Relaxed structures: Mg2SnSiN4

Biaxial strain was applied to Mg2SnSiN4 in the (001) plane. Positive strain is tensile. The atoms and the rest of the lattice relaxed, so that the only stress is the imposed one.

Mg2SnSiN4 (I-4), -2% biaxial strain in the (001) plane, relaxed in PBEsol (VASP):
{"group": "I-4", "cell": {"a": 4.617, "c": 9.036}, "sites": [["Mg", "2a", 0, 0, 0], ["Mg", "2c", 0, 0.5, 0.25], ["N", "8g", 0.22, 0.7796, 0.6127], ["Si", "2b", 0, 0, 0.5], ["Sn", "2d", 0, 0.5, 0.75]]}

Mg2SnSiN4 (I-4), -1% biaxial strain in the (001) plane, relaxed in PBEsol (VASP):
{"group": "I-4", "cell": {"a": 4.664, "c": 8.92}, "sites": [["Mg", "2a", 0, 0, 0], ["Mg", "2c", 0, 0.5, 0.25], ["N", "8g", 0.2192, 0.7796, 0.6126], ["Si", "2b", 0, 0, 0.5], ["Sn", "2d", 0, 0.5, 0.75]]}

Mg2SnSiN4 (I-4), +2% biaxial strain in the (001) plane, other dimensions held, relaxed in PBEsol (VASP):
{"group": "I-4", "cell": {"a": 4.805, "c": 8.798}, "sites": [["Mg", "2a", 0, 0, 0], ["Mg", "2c", 0, 0.5, 0.25], ["N", "8g", 0.2154, 0.7798, 0.6126], ["Si", "2b", 0, 0, 0.5], ["Sn", "2d", 0, 0.5, 0.75]]}
